Computed properties of Zr10AlPb6Sn (P-31m)

The starting structure is that of Zr5AlPb3 (P6_3/mcm), with half of the Al replaced by Sn in one ordered arrangement.

VASP relaxed the cell in r2SCAN, with PBE PAW potentials (Al, Zr_sv, Sn_d, Pb_d), a 450 eV cutoff, Gaussian smearing of 0.1 eV. A copy was also relaxed with PBEsol (VASP) and the machine-learned potential MACE-MPA-0.

Computing times, on virtual CPUs of a shared Intel Xeon server
Method | k-points | One run
r2SCAN (VASP) | 4×4×5 | not given
r2SCAN (GPAW) | 4×4×5 | 16 min on 8 CPUs
PBEsol (VASP) | 4×4×5 | not given
MACE-MPA-0 | n/a | under 1 s on 1 CPU
One run is the wall time to compute the 18-atom cell from scratch, at fixed geometry with those k-points, plus any analysis of its bands, orbitals and charges, which differs between methods.

The density of states is a broadened average over interpolated bands, and can be 20% or more from the value at the Fermi level itself. The k-mesh alone can make changes of about 3% in the density of states, so its trend here is hardly resolved.

data_Zr10AlPb6Sn
_symmetry_space_group_name_H-M 'P-31m'
_symmetry_Int_Tables_number 162
_cell_length_a 8.879
_cell_length_b 8.879
_cell_length_c 5.978
_cell_angle_alpha 90
_cell_angle_beta 90
_cell_angle_gamma 120
loop_
_atom_site_label
_atom_site_fract_x
_atom_site_fract_y
_atom_site_fract_z
Al1 0 0 0.5
Zr1 0.3333 0.6667 0.5
Zr2 0.3333 0.6667 0
Zr3 0 0.7277 0.2603
Sn1 0 0 0
Pb1 0 0.3868 0.2469

At 0 K, MACE-MPA-0 finds no imaginary vibration in a supercell of 36 atoms.

Formation energy (eV/atom): r2SCAN gives −0.468, PBEsol gives −0.440, MACE-MPA-0 gives −0.348
Volume per atom (Å³): r2SCAN gives 22.67, PBEsol gives 22.01, MACE-MPA-0 gives 22.95
Bulk modulus (GPa): MACE-MPA-0 gives 108
Density of states within 0.4 eV of E_F (states/eV per atom): r2SCAN gives 0.57, PBEsol gives 0.61

It has no band gap in r2SCAN, and the states at the Fermi level are mainly Zr d.